Computed properties of PbLaKSeTe2 (Cmcm)

PbLaKSeTe2 was modelled from SrLaAgSeTe2 (Cmcm) by replacing Sr by Pb, then replacing Ag by K.

Our DFT code relaxed the cell in r2SCAN, with our DFT code's soft PAW datasets, plane waves to 500 eV, Gaussian smearing of 0.02 eV. That geometry also served for the hybrid HSE06 (VASP) and the hybrid DSH+SOC (our DFT code). A copy was also relaxed with PBEsol (our DFT code).

Computing times, on virtual CPUs of a shared AMD EPYC server
Method | k-points | One run
r2SCAN (our DFT code) | 6×6×2 | 55 s on 2 CPUs
PBEsol (our DFT code) | 6×6×2 | 80 s on 1 CPU
mBJ (VASP) | 6×6×2 | not given
HSE06 (VASP) | 3×3×1 | not given
DSH+SOC (our DFT code) | 3×3×1 | 2.3 min on 6 CPUs
One run is the wall time to compute the 12-atom cell from scratch, at fixed geometry with those k-points, plus any analysis of its bands, orbitals and charges, which differs between methods. One run of DSH+SOC (our DFT code) leaves out the run for its permittivity.

An atom moved by 3.5 Å as the cell relaxed, so its bonds may not be those that it was built with. A machine-learned potential finds that this structure, once disturbed, distorts and gains at least 37 meV per atom. DSH is the doubly screened hybrid on PBE, with full exact exchange at short range, a share 1/ε∞ at long range, and a range that follows from the valence electrons' density. By the cell's electronic permittivity in r2SCAN, 1/ε∞ is 14.6%.

The crystal is orthorhombic, Cmcm (No. 63), with a = 5.174 Å, b = 15.276 Å, c = 11.607 Å. Its sites are Se 4c (0, 0.0730, 1/4); Pb 4c (0, 0.4873, 1/4); K 4c (0, 0.7416, 1/4); Te 8f (0, 0.3643, 0.0444); La 4a (0, 0, 0). La has 2 Se at 3.11 and 4 Te at 3.35 Å.

Property | Method and value
Band gap (eV) | r2SCAN gives 1.05, HSE06 gives 1.31, PBEsol gives 0.71, DSH+SOC gives 1.32
Formation energy (eV/atom) | r2SCAN gives −1.255, PBEsol gives −1.006
Volume per atom (Å³) | r2SCAN gives 38.22, PBEsol gives 36.02
Bulk modulus (GPa) | PBEsol gives 15
Harmonic-mean electron mass (m_e) | r2SCAN gives 1.382
Harmonic-mean hole mass (m_e) | r2SCAN gives 0.64, PBEsol gives 0.63
Shear modulus (GPa) | PBEsol gives 6
Debye temperature from elasticity (K) | PBEsol gives 107

In r2SCAN the gap is indirect; the valence edge is mainly Te p and Se p.

At 0 K, r2SCAN finds a vibration that is very soft or unstable.